Relaxed structures: HfZrO4

In HfZrO4, every Zr atom was replaced by Ti or Sn. Each began in the structure of HfZrO4, and the atoms and the lattice relaxed within its symmetry.

HfTiO4 (Pc), held on the lattice of HfZrO4, relaxed in PBEsol (Quantum ESPRESSO):
{"group": "Pc", "cell": {"a": 5.057, "b": 5.035, "c": 5.24, "beta": 90.16}, "sites": [["Hf", "2a", 0.768, 0.2714, 0.0341], ["O", "2a", 0.1164, 0.027, 0.1203], ["O", "2a", 0.4994, 0.4565, 0.6975], ["O", "2a", 0.6039, 0.0573, 0.3463], ["O", "2a", 0.9967, 0.4543, 0.3457], ["Ti", "2a", 0.2896, 0.2402, 0.4561]]}
